Relaxed structures: Ga2AlAs3

One point defect at a time was put into Ga2AlAs3: As vacancy (site 2 of 3); Al interstitial. The perfect cell has 48 atoms. Its lattice was held, and the atoms relaxed.

Ga2AlAs3 (Cc), relaxed in r2SCAN:
{"group": "Cc", "cell": {"a": 11.992, "b": 6.925, "c": 7.708, "beta": 121.24}, "sites": [["Al", "4a", 0.2497, 0.4167, 0.5001], ["As", "4a", 0.1254, 0.4165, 0.1264], ["As", "4a", 0.292, 0.0833, 0.6261], ["As", "4a", 0.4587, 0.4168, 0.1257], ["Ga", "4a", 0.0834, 0.0835, 0.9996], ["Ga", "4a", 0.4167, 0.0831, 0]]}

Ga2AlAs3 (Cc), relaxed in r2SCAN+D3(BJ)-ATM:
{"group": "Cc", "cell": {"a": 11.946, "b": 6.899, "c": 7.68, "beta": 121.24}, "sites": [["Al", "4a", 0.2497, 0.4167, 0.5001], ["As", "4a", 0.1254, 0.4165, 0.1265], ["As", "4a", 0.292, 0.0832, 0.6261], ["As", "4a", 0.4587, 0.4167, 0.1258], ["Ga", "4a", 0.0834, 0.0835, 0.9996], ["Ga", "4a", 0.4167, 0.0831, 0]]}

A neutral As vacancy (site 2 of 3) in Ga2AlAs3 (Cc), 48-atom cell, relaxed in r2SCAN:
47
Lattice="3.9976 6.9249 -6.5905 3.9976 -6.9249 -6.5905 -11.9917 0 0.0007" pbc="T T T"
As -5.006 0.618 -10.7
As -1.04 0.596 -10.694
As 3.074 0.626 -10.722
Ga 1.026 -0.571 -10.363
Al -3.037 -0.599 -9.858
Ga 5.038 -0.603 -9.85
Ga -5.012 2.94 -9.896
Al 2.991 2.939 -9.86
Ga -0.977 2.909 -9.823
As -5.002 -4.104 -7.422
As -0.907 -3.875 -7.383
As 2.899 -3.881 -7.383
As -6.974 -0.595 -7.396
As -3.025 -0.589 -7.401
As -0.939 2.695 -7.377
As 2.955 2.709 -7.404
As -5.01 2.925 -7.425
Al -4.999 -6.406 -6.593
Ga -0.936 -6.259 -6.629
Ga 2.94 -6.247 -6.573
Ga -6.977 -2.909 -6.595
Ga -3.027 -2.901 -6.608
Al 0.999 -2.323 -6.598
Ga -0.779 0.22 -6.607
Ga 2.775 0.236 -6.633
Al -4.997 0.621 -6.567
Ga -7.07 3.984 -6.58
Ga -2.931 3.977 -6.629
Al 1.011 3.987 -6.608
As -6.972 -2.888 -4.115
As -3.009 -2.869 -4.131
As 0.983 -2.807 -4.141
As -9.021 0.543 -4.134
As -4.994 0.609 -4.101
As -0.977 0.589 -4.116
As -7.022 4.03 -4.119
As -2.99 3.982 -4.133
As 1.013 4.041 -4.138
Al -6.998 -0.57 -3.298
Ga -2.981 -0.554 -3.295
Ga -9.006 2.847 -3.301
Al -0.959 2.895 -3.253
Ga 0.986 -0.552 -3.191
Ga -5.032 2.911 -3.246
As -11.057 -0.578 -0.751
As -6.941 -0.581 -0.82
As -2.987 -0.591 -0.828

A neutral As vacancy (site 2 of 3) in Ga2AlAs3 (Cc), 48-atom cell, relaxed in PBEsol:
47
Lattice="3.9928 6.9173 -6.5791 3.9928 -6.9173 -6.5791 -11.978 0 0.0002" pbc="T T T"
As -5.004 0.624 -10.679
As -1.039 0.6 -10.666
As 3.077 0.628 -10.702
Ga 1.027 -0.572 -10.332
Ga -5.009 2.946 -9.886
Al -3.037 -0.599 -9.84
Ga 5.033 -0.601 -9.828
Ga -0.976 2.909 -9.796
Al 2.988 2.943 -9.846
As -4.998 -4.11 -7.413
As -0.893 -3.858 -7.359
As 2.88 -3.865 -7.363
As -6.972 -0.596 -7.377
As -3.016 -0.587 -7.382
As -0.939 2.669 -7.354
As 2.953 2.683 -7.39
As -5.006 2.935 -7.417
Al -4.988 -6.413 -6.576
Ga -0.931 -6.247 -6.617
Ga 2.93 -6.231 -6.56
Ga -6.97 -2.913 -6.588
Ga -3.026 -2.903 -6.602
Al 0.996 -2.263 -6.607
Ga -0.753 0.196 -6.608
Ga 2.749 0.215 -6.633
Al -4.993 0.631 -6.556
Ga -7.07 3.974 -6.568
Ga -2.921 3.971 -6.612
Al 1.011 3.978 -6.606
As 0.983 -2.796 -4.151
As -6.961 -2.888 -4.111
As -3.011 -2.863 -4.127
As -9.019 0.539 -4.138
As -4.987 0.613 -4.091
As -0.97 0.585 -4.122
As -7.015 4.021 -4.112
As -2.989 3.969 -4.12
As 1.015 4.041 -4.135
Al -6.993 -0.57 -3.297
Ga -2.974 -0.551 -3.296
Ga -8.998 2.84 -3.3
Ga 0.983 -0.553 -3.177
Ga -5.029 2.908 -3.229
Al -0.952 2.889 -3.244
As -6.922 -0.585 -0.818
As -2.981 -0.59 -0.832
As -11.054 -0.58 -0.74

A neutral As vacancy (site 2 of 3) in Ga2AlAs3 (Cc), 48-atom cell, relaxed in r2SCAN+D3(BJ)-ATM:
47
Lattice="3.9825 6.8987 -6.5665 3.9825 -6.8987 -6.5665 -11.9463 0 0.0006" pbc="T T T"
As -4.987 0.619 -10.662
As 3.064 0.624 -10.681
As -1.034 0.592 -10.65
Ga 1.024 -0.569 -10.309
Ga -4.995 2.933 -9.863
Al -3.027 -0.596 -9.821
Ga 5.02 -0.599 -9.813
Ga -0.974 2.897 -9.785
Al 2.982 2.93 -9.826
As -4.983 -4.095 -7.396
As -0.898 -3.855 -7.353
As 2.882 -3.861 -7.356
As -6.947 -0.594 -7.368
As -3.014 -0.587 -7.373
As 2.943 2.69 -7.379
As -4.992 2.918 -7.399
As -0.935 2.677 -7.347
Al -4.978 -6.388 -6.565
Ga -0.931 -6.232 -6.604
Ga -6.951 -2.902 -6.573
Ga -3.017 -2.893 -6.585
Al 0.994 -2.287 -6.584
Ga -0.77 0.211 -6.588
Ga 2.758 0.226 -6.616
Ga -7.046 3.966 -6.555
Ga -2.917 3.961 -6.603
Al 1.008 3.97 -6.585
Ga 2.926 -6.219 -6.549
Al -4.979 0.623 -6.542
As -6.944 -2.878 -4.101
As -2.999 -2.858 -4.117
As 0.979 -2.793 -4.134
As -8.988 0.539 -4.125
As -4.976 0.608 -4.086
As -0.972 0.586 -4.106
As -6.996 4.015 -4.104
As -2.979 3.966 -4.115
As 1.01 4.027 -4.124
Al -6.972 -0.568 -3.287
Ga -2.969 -0.552 -3.285
Ga -8.972 2.833 -3.291
Ga 0.982 -0.55 -3.177
Ga -5.014 2.9 -3.23
Al -0.954 2.883 -3.241
As -6.911 -0.58 -0.818
As -2.975 -0.59 -0.826
As -11.018 -0.576 -0.746

A neutral Al interstitial in Ga2AlAs3 (Cc), 48-atom cell, relaxed in r2SCAN:
49
Lattice="3.9976 6.9249 -6.5905 3.9976 -6.9249 -6.5905 -11.9917 0 0.0007" pbc="T T T"
As -5.019 0.565 -10.729
As -0.973 0.569 -10.721
As 3.004 0.57 -10.718
Ga -5.109 2.926 -9.968
Ga -0.892 2.933 -9.958
Al -2.997 -0.593 -9.914
Ga 1.017 -0.58 -9.891
Ga 4.987 -0.584 -9.879
Al 3.009 2.864 -9.875
Al -2.997 1.789 -8.624
As -5.004 -4.052 -7.406
As -0.981 -4.07 -7.442
As 2.991 -4.027 -7.423
As -7.003 -0.588 -7.421
As -2.994 -0.635 -7.423
As 1.012 -0.586 -7.434
As -5.037 2.898 -7.422
As -0.971 2.899 -7.409
As 2.992 2.857 -7.424
Al -4.997 -6.352 -6.594
Ga -0.988 -6.362 -6.587
Ga 2.984 -6.338 -6.61
Ga -2.974 -2.961 -6.581
Ga -6.999 -2.891 -6.592
Al 0.987 -2.882 -6.615
Al -5.015 0.543 -6.581
Ga -0.963 0.535 -6.55
Ga 2.997 0.558 -6.573
Ga -7.068 4.071 -6.552
Ga -3.01 4.097 -6.552
Al 1.061 4.062 -6.56
As 0.922 -2.831 -4.163
As -6.998 -2.892 -4.119
As -2.917 -2.851 -4.142
As -8.994 0.568 -4.114
As -4.994 0.564 -4.133
As -0.998 0.6 -4.103
As -7.007 4.022 -4.108
As -3.002 4.035 -4.11
As 1.01 4.038 -4.115
Al -6.992 -0.581 -3.296
Ga -2.99 -0.559 -3.293
Ga 0.993 -0.554 -3.275
Ga -8.997 2.873 -3.272
Ga -5.003 2.87 -3.305
Al -0.993 2.906 -3.289
As -11 -0.568 -0.821
As -6.993 -0.558 -0.841
As -2.999 -0.589 -0.84

A neutral Al interstitial in Ga2AlAs3 (Cc), 48-atom cell, relaxed in PBEsol:
49
Lattice="3.9928 6.9173 -6.5791 3.9928 -6.9173 -6.5791 -11.978 0 0.0002" pbc="T T T"
As -5.003 0.575 -10.689
As -0.988 0.584 -10.681
As 3.001 0.558 -10.7
Al -2.994 -0.644 -9.916
Ga 1.006 -0.575 -9.871
Al 3.003 2.849 -9.858
Ga -5.132 2.947 -9.949
Ga -0.862 2.959 -9.935
Ga 4.987 -0.583 -9.849
Al -2.995 1.781 -8.681
As -0.978 -4.073 -7.432
As -4.999 -4.043 -7.387
As 2.992 -4.024 -7.4
As -6.998 -0.591 -7.396
As -2.987 -0.631 -7.423
As 1.008 -0.578 -7.421
As 2.989 2.845 -7.41
As -5.03 2.898 -7.414
As -0.972 2.9 -7.398
Ga -0.987 -6.36 -6.574
Al -4.994 -6.343 -6.57
Ga 2.983 -6.328 -6.582
Ga -2.965 -2.952 -6.586
Ga -6.991 -2.89 -6.567
Al 0.984 -2.875 -6.612
Al -5.002 0.547 -6.58
Ga -0.97 0.544 -6.551
Ga 2.992 0.553 -6.555
Ga -7.058 4.06 -6.556
Al 1.059 4.057 -6.551
Ga -3.006 4.083 -6.547
As 0.898 -2.809 -4.162
As -6.99 -2.902 -4.096
As -2.891 -2.828 -4.149
As -8.988 0.559 -4.101
As -4.984 0.553 -4.129
As -0.997 0.612 -4.102
As -6.998 3.975 -4.116
As -3.004 4.036 -4.103
As 1.016 4.039 -4.103
Al -6.984 -0.586 -3.284
Ga -2.977 -0.546 -3.283
Ga 0.982 -0.542 -3.261
Ga -8.996 2.857 -3.261
Ga -4.987 2.852 -3.301
Al -0.992 2.914 -3.28
As -10.991 -0.567 -0.811
As -6.987 -0.559 -0.829
As -2.99 -0.583 -0.834

A neutral Al interstitial in Ga2AlAs3 (Cc), 48-atom cell, relaxed in r2SCAN+D3(BJ)-ATM:
49
Lattice="3.9825 6.8987 -6.5665 3.9825 -6.8987 -6.5665 -11.9463 0 0.0006" pbc="T T T"
As -5 0.564 -10.689
As -0.971 0.567 -10.68
As 2.993 0.567 -10.68
Al -2.987 -0.595 -9.879
Ga 1.012 -0.578 -9.855
Ga -5.092 2.918 -9.932
Ga -0.887 2.924 -9.921
Ga 4.969 -0.583 -9.842
Al 2.999 2.851 -9.838
Al -2.986 1.781 -8.596
As -0.977 -4.055 -7.415
As -4.985 -4.035 -7.378
As 2.981 -4.011 -7.395
As -6.977 -0.585 -7.394
As -2.983 -0.635 -7.395
As 1.008 -0.583 -7.408
As 2.982 2.845 -7.397
As -5.021 2.89 -7.394
As -0.966 2.89 -7.38
Al -4.978 -6.329 -6.569
Ga -0.984 -6.339 -6.563
Ga 2.972 -6.314 -6.585
Ga -2.962 -2.951 -6.556
Ga -6.972 -2.88 -6.567
Al 0.983 -2.87 -6.591
Al -4.995 0.541 -6.559
Ga -0.96 0.534 -6.528
Ga 2.985 0.555 -6.548
Al 1.058 4.047 -6.536
Ga -7.043 4.057 -6.529
Ga -2.999 4.081 -6.529
As -6.971 -2.881 -4.103
As -2.904 -2.839 -4.127
As 0.916 -2.818 -4.149
As -8.961 0.565 -4.098
As -4.975 0.56 -4.12
As -0.994 0.599 -4.089
As -6.98 4.004 -4.095
As -2.992 4.02 -4.096
As 1.007 4.022 -4.1
Al -6.965 -0.579 -3.284
Ga -2.978 -0.556 -3.282
Ga 0.988 -0.551 -3.262
Ga -8.964 2.86 -3.26
Ga -4.983 2.858 -3.294
Al -0.989 2.896 -3.277
As -10.959 -0.565 -0.817
As -6.967 -0.556 -0.838
As -2.987 -0.587 -0.838
